Relaxed structures: Y2GaAlO6

In Y2GaAlO6, one Y atom in 8 (site 1 of 2) was replaced by In or Hf. All runs used one cell of 40 atoms, in which the atoms and the lattice relaxed.

In substituting for Y (site 1 of 2) in Y2GaAlO6 (R3), 1 in 8, relaxed in PBEsol (Quantum ESPRESSO):
{"group": "R3", "cell": {"a": 10.519, "c": 14.288}, "sites": [["Al", "3a", 0, 0, 0.8459], ["Al", "9b", 0.1636, 0.3333, 0.1785], ["Ga", "3a", 0, 0, 0.1518], ["Ga", "9b", 0.0018, 0.5018, 0.1515], ["In", "3a", 0, 0, 0.6335], ["O", "9b", 0.0017, 0.8149, 0.5768], ["O", "9b", 0.0063, 0.3105, 0.5769], ["O", "9b", 0.0249, 0.1797, 0.0917], ["O", "9b", 0.0279, 0.863, 0.2461], ["O", "9b", 0.0301, 0.6828, 0.0925], ["O", "9b", 0.1483, 0.4684, 0.0893], ["O", "9b", 0.1531, 0.02, 0.7577], ["O", "9b", 0.1722, 0.1437, 0.9118], ["Y", "3a", 0, 0, 0.3672], ["Y", "9b", 0.0064, 0.5033, 0.3637], ["Y", "9b", 0.1665, 0.3341, 0.9642]]}

Hf substituting for Y (site 1 of 2) in Y2GaAlO6 (R3), 1 in 8, spin-polarized, relaxed in PBEsol (Quantum ESPRESSO):
{"group": "R3", "cell": {"a": 10.553, "c": 14.12}, "sites": [["Al", "3a", 0, 0, 0.8417], ["Al", "9b", 0.1631, 0.3336, 0.1803], ["Ga", "3a", 0, 0, 0.1569], ["Ga", "9b", 0.1677, 0.3384, 0.4813], ["Hf", "3a", 0, 0, 0.6268], ["O", "9b", 0.0107, 0.3145, 0.5761], ["O", "9b", 0.0291, 0.1786, 0.092], ["O", "9b", 0.032, 0.6815, 0.0947], ["O", "9b", 0.0333, 0.8671, 0.2499], ["O", "9b", 0.1415, 0.4619, 0.0882], ["O", "9b", 0.1488, 0.0146, 0.7505], ["O", "9b", 0.1497, 0.6686, 0.2503], ["O", "9b", 0.1711, 0.1458, 0.9071], ["Y", "3a", 0, 0, 0.3808], ["Y", "9b", 0.1671, 0.8313, 0.6974], ["Y", "9b", 0.1696, 0.8294, 0.9634]]}
